Relaxed structures: MgV4O10

In MgV4O10, one V atom in 12 (9-fold site) was replaced by Ti or W. All runs used one cell of 45 atoms, in which the atoms and the lattice relaxed.

MgV4O10 (Amm2), spin-polarized, relaxed in HISS:
{"group": "Amm2", "cell": {"a": 11.089, "b": 3.589, "c": 10.074}, "sites": [["Mg", "2a", 0, 0, 0.9992], ["O", "2a", 0, 0, 0.5929], ["O", "2b", 0.5, 0, 0.1619], ["O", "4c", 0.1217, 0, 0.8491], ["O", "4c", 0.1741, 0, 0.1307], ["O", "4c", 0.3198, 0, 0.6461], ["O", "4c", 0.3662, 0, 0.9487], ["V", "4c", 0.1506, 0, 0.6932], ["V", "4c", 0.3514, 0, 0.0993]]}

MgV4O10 (Amm2), spin-polarized, relaxed in HSE06:
{"group": "Amm2", "cell": {"a": 11.137, "b": 3.593, "c": 10.138}, "sites": [["Mg", "2a", 0, 0, 0.9987], ["O", "2a", 0, 0, 0.5919], ["O", "2b", 0.5, 0, 0.163], ["O", "4c", 0.1215, 0, 0.8488], ["O", "4c", 0.1738, 0, 0.1295], ["O", "4c", 0.3197, 0, 0.6476], ["O", "4c", 0.3668, 0, 0.9486], ["V", "4c", 0.1503, 0, 0.6929], ["V", "4c", 0.3514, 0, 0.0998]]}

Ti substituting for V (9-fold site) in MgV4O10 (Amm2), 1 in 12, spin-polarized, relaxed in r2SCAN:
45
Lattice="0.001 -5.4009 5.0158 -0.001 -5.4009 -5.0158 11.2194 0 0.0023" pbc="T T T"
Mg 11.214 -5.401 -5.007
O 4.12 -5.401 -4.468
O 7.095 -5.401 -4.458
O 1.323 -5.401 -3.56
O 9.81 -5.401 -3.515
Ti 1.685 -5.401 -1.92
V 9.508 -5.401 -1.924
O 5.62 -7.225 -1.605
O 5.62 -3.577 -1.605
O 3.577 -9.012 -1.509
O 7.662 -9.011 -1.485
O 3.623 -5.401 -1.484
O 7.638 -5.401 -1.473
O 3.577 -1.79 -1.509
O 7.662 -1.791 -1.485
O 1.919 -7.226 -1.311
O 9.306 -7.205 -1.32
O 1.919 -3.575 -1.311
O 9.306 -3.597 -1.32
V 3.947 -7.2 -0.983
V 7.273 -7.206 -0.975
V 3.947 -3.602 -0.983
V 7.273 -3.596 -0.975
O 11.218 -9.004 -0.937
O 11.19 -5.401 -0.925
O 11.218 -1.798 -0.937
Mg 11.215 -7.21 -0.007
Mg 11.215 -3.592 -0.007
O 4.112 -7.213 0.572
O 7.107 -7.213 0.581
O 4.112 -3.589 0.572
O 7.107 -3.589 0.581
O 1.355 -7.183 1.491
O 9.857 -7.209 1.496
O 1.355 -3.619 1.491
O 9.857 -3.593 1.496
V 1.697 -7.186 3.078
V 9.534 -7.2 3.086
V 1.697 -3.615 3.078
V 9.534 -3.601 3.086
O 5.621 -5.401 3.379
O 1.925 -5.401 3.686
O 9.314 -5.401 3.691
V 3.953 -5.401 4.009
V 7.274 -5.401 4.02

Ti substituting for V (9-fold site) in MgV4O10 (Amm2), 1 in 12, spin-polarized, relaxed in PBEsol:
45
Lattice="0 -5.404 5.0229 0 -5.404 -5.0229 11.2104 0 0.0001" pbc="T T T"
Mg 11.178 -5.404 -5.001
O 4.093 -5.404 -4.483
O 7.123 -5.404 -4.47
O 1.311 -5.404 -3.564
O 9.797 -5.404 -3.489
Ti 1.682 -5.404 -1.924
V 9.502 -5.404 -1.896
O 5.614 -7.224 -1.593
O 5.614 -3.584 -1.593
O 3.549 -9.006 -1.535
O 7.677 -9.01 -1.525
O 3.6 -5.404 -1.523
O 7.655 -5.404 -1.488
O 3.549 -1.803 -1.535
O 7.677 -1.798 -1.525
O 9.333 -7.21 -1.35
O 9.333 -3.598 -1.35
O 1.881 -7.237 -1.312
O 1.881 -3.572 -1.312
V 3.935 -7.196 -1
V 7.271 -7.215 -0.998
V 3.935 -3.612 -1
V 7.271 -3.593 -0.998
O 11.209 -9.009 -0.922
O 11.175 -5.404 -0.909
O 11.209 -1.799 -0.922
Mg 0.012 -7.212 0.002
Mg 0.012 -3.596 0.002
O 4.089 -7.201 0.561
O 7.122 -7.232 0.565
O 4.089 -3.607 0.561
O 7.122 -3.576 0.565
O 1.355 -7.202 1.529
O 9.858 -7.21 1.516
O 1.355 -3.606 1.529
O 9.858 -3.598 1.516
V 1.696 -7.188 3.116
V 9.526 -7.207 3.106
V 1.696 -3.62 3.116
V 9.526 -3.601 3.106
O 5.616 -5.404 3.411
O 1.884 -5.404 3.644
O 9.345 -5.404 3.674
V 3.948 -5.404 4
V 7.28 -5.404 4.014

Ti substituting for V (9-fold site) in MgV4O10 (Amm2), 1 in 12, spin-polarized, relaxed in HISS:
45
Lattice="-0.0033 -5.3822 5.0405 0.0033 -5.3822 -5.0405 11.1283 0 -0.0074" pbc="T T T"
Mg 0.013 -5.382 -5.013
O 4.078 -5.382 -4.546
O 7.049 -5.382 -4.525
O 1.325 -5.382 -3.544
O 9.743 -5.382 -3.52
Ti 1.664 -5.382 -1.921
V 9.438 -5.382 -1.95
O 5.579 -7.19 -1.632
O 5.579 -3.574 -1.632
O 3.569 -8.975 -1.508
O 7.58 -8.969 -1.465
O 3.596 -5.382 -1.464
O 7.568 -5.382 -1.466
O 3.569 -1.789 -1.508
O 7.58 -1.795 -1.465
O 1.957 -7.192 -1.34
O 9.195 -7.176 -1.302
O 1.957 -3.573 -1.34
O 9.195 -3.589 -1.302
V 3.926 -7.182 -1.015
V 7.223 -7.179 -0.994
V 3.926 -3.582 -1.015
V 7.223 -3.586 -0.994
O 0.007 -8.97 -0.943
O 11.113 -5.382 -0.938
O 0.007 -1.794 -0.943
Mg 11.091 -7.19 0.016
Mg 11.091 -3.575 0.016
O 4.078 -7.203 0.503
O 7.052 -7.178 0.523
O 4.078 -3.561 0.503
O 7.052 -3.586 0.523
O 1.338 -7.157 1.511
O 9.758 -7.186 1.526
O 1.338 -3.607 1.511
O 9.758 -3.578 1.526
V 1.679 -7.167 3.079
V 9.451 -7.176 3.1
V 1.679 -3.598 3.079
V 9.451 -3.589 3.1
O 5.575 -5.382 3.399
O 1.95 -5.382 3.706
O 9.188 -5.382 3.724
V 3.915 -5.382 4.017
V 7.215 -5.382 4.039

Ti substituting for V (9-fold site) in MgV4O10 (Amm2), 1 in 12, spin-polarized, relaxed in HSE06:
45
Lattice="-0.0036 -5.3891 5.0712 0.0036 -5.3891 -5.0712 11.1767 0 -0.008" pbc="T T T"
Mg 0.013 -5.389 -5.038
O 4.103 -5.389 -4.573
O 7.073 -5.389 -4.55
O 1.323 -5.389 -3.562
O 9.786 -5.389 -3.539
V 9.482 -5.389 -1.958
Ti 1.668 -5.389 -1.93
O 5.604 -7.201 -1.652
O 5.604 -3.577 -1.652
O 3.585 -8.987 -1.532
O 7.615 -8.98 -1.485
O 3.614 -5.389 -1.488
O 7.602 -5.389 -1.486
O 3.585 -1.791 -1.532
O 7.615 -1.798 -1.485
O 1.963 -7.202 -1.342
O 9.239 -7.185 -1.299
O 1.963 -3.576 -1.342
O 9.239 -3.593 -1.299
V 3.944 -7.191 -1.028
V 7.254 -7.188 -1.003
V 3.944 -3.587 -1.028
V 7.254 -3.59 -1.003
O 0.008 -8.981 -0.939
O 11.161 -5.389 -0.936
O 0.008 -1.797 -0.939
Mg 11.137 -7.199 0.02
Mg 11.137 -3.58 0.02
O 4.101 -7.212 0.506
O 7.075 -7.188 0.529
O 4.101 -3.566 0.506
O 7.075 -3.59 0.529
O 1.339 -7.165 1.521
O 9.803 -7.196 1.538
O 1.339 -3.614 1.521
O 9.803 -3.583 1.538
V 1.684 -7.175 3.098
V 9.496 -7.185 3.121
V 1.684 -3.603 3.098
V 9.496 -3.593 3.121
O 5.6 -5.389 3.409
O 1.956 -5.389 3.739
O 9.231 -5.389 3.757
V 3.933 -5.389 4.036
V 7.246 -5.389 4.06

W substituting for V (9-fold site) in MgV4O10 (Amm2), 1 in 12, spin-polarized, relaxed in r2SCAN:
45
Lattice="-0.0014 -5.458 5.0475 0.0014 -5.458 -5.0475 11.2497 0 -0.0031" pbc="T T T"
O 4.069 -5.458 -4.532
O 7.138 -5.458 -4.437
O 1.386 -5.458 -3.617
O 9.95 -5.458 -3.522
W 1.725 -5.458 -1.927
V 9.521 -5.458 -1.948
O 3.553 -9.154 -1.596
O 5.673 -7.323 -1.595
O 5.673 -3.593 -1.595
O 3.553 -1.762 -1.596
O 1.925 -7.276 -1.51
O 3.58 -5.458 -1.513
O 7.687 -5.458 -1.534
O 1.925 -3.64 -1.51
O 7.706 -9.115 -1.405
O 7.706 -1.801 -1.405
O 9.384 -7.251 -1.237
O 9.384 -3.665 -1.237
V 4.013 -7.372 -1.04
V 4.013 -3.544 -1.04
O 0.039 -9.069 -0.917
V 7.332 -7.265 -0.938
O 0.094 -5.458 -0.917
V 7.332 -3.651 -0.938
O 0.039 -1.847 -0.917
Mg 11.083 -7.32 0.043
Mg 11.083 -3.596 0.043
O 4.089 -7.409 0.526
O 4.089 -3.507 0.526
O 7.132 -7.212 0.614
O 7.132 -3.704 0.614
O 1.309 -7.19 1.435
O 1.309 -3.726 1.435
O 9.825 -7.313 1.558
O 9.825 -3.603 1.558
V 1.671 -7.223 3.027
V 1.671 -3.693 3.027
V 9.547 -7.286 3.16
V 9.547 -3.63 3.16
O 5.647 -5.458 3.459
O 1.867 -5.458 3.691
O 9.378 -5.458 3.785
V 3.971 -5.458 3.995
V 7.333 -5.458 4.108
Mg 11.211 -5.458 4.96

W substituting for V (9-fold site) in MgV4O10 (Amm2), 1 in 12, spin-polarized, relaxed in PBEsol:
45
Lattice="0 -5.4532 5.0515 0 -5.4532 -5.0515 11.2393 0 0.0001" pbc="T T T"
O 4.032 -5.453 -4.509
O 7.173 -5.453 -4.456
O 1.372 -5.453 -3.63
O 9.933 -5.453 -3.505
W 1.702 -5.453 -1.934
V 9.524 -5.453 -1.926
O 3.533 -9.119 -1.592
O 5.656 -7.308 -1.592
O 7.696 -5.453 -1.553
O 5.656 -3.599 -1.592
O 3.533 -1.787 -1.592
O 7.724 -9.087 -1.451
O 1.882 -7.278 -1.476
O 3.562 -5.453 -1.52
O 1.882 -3.628 -1.476
O 7.724 -1.82 -1.451
O 9.395 -7.251 -1.279
O 9.395 -3.655 -1.279
V 3.997 -7.352 -1.053
V 3.997 -3.555 -1.053
V 7.329 -7.258 -0.975
V 7.329 -3.648 -0.975
O 0.021 -9.066 -0.899
O 0.062 -5.453 -0.874
O 0.021 -1.84 -0.899
Mg 11.109 -7.303 0.056
Mg 11.109 -3.603 0.056
O 4.075 -7.379 0.516
O 4.075 -3.527 0.516
O 7.156 -7.215 0.584
O 7.156 -3.692 0.584
O 1.317 -7.207 1.48
O 1.317 -3.7 1.48
O 9.825 -7.31 1.575
O 9.825 -3.596 1.575
V 1.675 -7.231 3.074
V 1.675 -3.676 3.074
V 9.545 -7.277 3.178
V 9.545 -3.629 3.178
O 5.638 -5.453 3.499
O 1.851 -5.453 3.682
O 9.401 -5.453 3.721
V 3.946 -5.453 4.02
V 7.312 -5.453 4.083
Mg 11.201 -5.453 4.982

W substituting for V (9-fold site) in MgV4O10 (Amm2), 1 in 12, spin-polarized, relaxed in HISS:
45
Lattice="-0.016 -5.4403 5.0524 0.016 -5.4403 -5.0524 11.2272 0 -0.0357" pbc="T T T"
O 4.054 -5.44 -4.615
O 7.188 -5.44 -4.506
O 1.405 -5.44 -3.575
O 9.962 -5.44 -3.53
V 9.531 -5.44 -1.982
W 1.752 -5.44 -1.908
O 5.738 -7.301 -1.642
O 3.583 -5.44 -1.557
O 5.738 -3.579 -1.642
O 1.935 -7.248 -1.483
O 7.705 -5.44 -1.549
O 1.935 -3.632 -1.483
O 7.725 -9.084 -1.396
O 7.725 -1.797 -1.396
O 9.369 -7.224 -1.299
O 9.369 -3.657 -1.299
V 3.967 -7.358 -1.008
V 7.285 -7.235 -1.011
V 7.285 -3.646 -1.011
V 3.967 -3.523 -1.008
O 0.03 -9.037 -0.916
O 0.114 -5.44 -0.931
O 0.03 -1.844 -0.916
Mg 11.038 -7.3 0.031
Mg 11.038 -3.581 0.031
O 4.058 -7.403 0.528
O 7.119 -7.169 0.512
O 7.119 -3.711 0.512
O 4.058 -3.478 0.528
O 1.265 -7.175 1.477
O 1.265 -3.705 1.477
O 9.788 -7.279 1.551
O 9.788 -3.602 1.551
V 1.643 -7.189 3.042
V 1.643 -3.691 3.042
V 9.528 -7.263 3.135
V 9.528 -3.618 3.135
O 3.515 -7.151 3.438
O 3.515 -3.73 3.438
O 5.659 -5.44 3.472
O 1.819 -5.44 3.705
O 9.339 -5.44 3.746
V 3.959 -5.44 3.958
V 7.315 -5.44 4.082
Mg 11.186 -5.44 4.944

W substituting for V (9-fold site) in MgV4O10 (Amm2), 1 in 12, spin-polarized, relaxed in HSE06:
45
Lattice="-0.0143 -5.4486 5.085 0.0143 -5.4486 -5.085 11.2661 0 -0.0319" pbc="T T T"
O 4.081 -5.449 -4.646
O 7.193 -5.449 -4.535
O 1.407 -5.449 -3.595
O 9.994 -5.449 -3.547
V 9.564 -5.449 -1.988
W 1.756 -5.449 -1.918
O 5.746 -7.316 -1.647
O 3.6 -5.449 -1.569
O 7.727 -5.449 -1.572
O 5.746 -3.582 -1.647
O 1.943 -7.263 -1.495
O 1.943 -3.634 -1.495
O 7.752 -9.098 -1.414
O 7.752 -1.799 -1.414
O 9.403 -7.233 -1.29
O 9.403 -3.664 -1.29
V 3.984 -7.37 -1.028
V 7.31 -7.245 -1.014
V 7.31 -3.652 -1.014
V 3.984 -3.527 -1.028
O 0.031 -9.047 -0.91
O 0.115 -5.449 -0.925
O 0.031 -1.85 -0.91
Mg 11.075 -7.308 0.042
Mg 11.075 -3.59 0.042
O 4.075 -7.419 0.52
O 7.14 -7.179 0.523
O 7.14 -3.719 0.523
O 4.075 -3.478 0.52
O 1.269 -7.18 1.491
O 1.269 -3.718 1.491
O 9.824 -7.293 1.571
O 9.824 -3.604 1.571
V 1.648 -7.199 3.065
V 1.648 -3.698 3.065
V 9.566 -7.275 3.165
V 9.566 -3.622 3.165
O 3.531 -7.162 3.446
O 3.531 -3.735 3.446
O 5.682 -5.449 3.474
O 1.823 -5.449 3.744
O 9.378 -5.449 3.784
V 3.98 -5.449 3.977
V 7.341 -5.449 4.104
Mg 11.228 -5.449 4.985
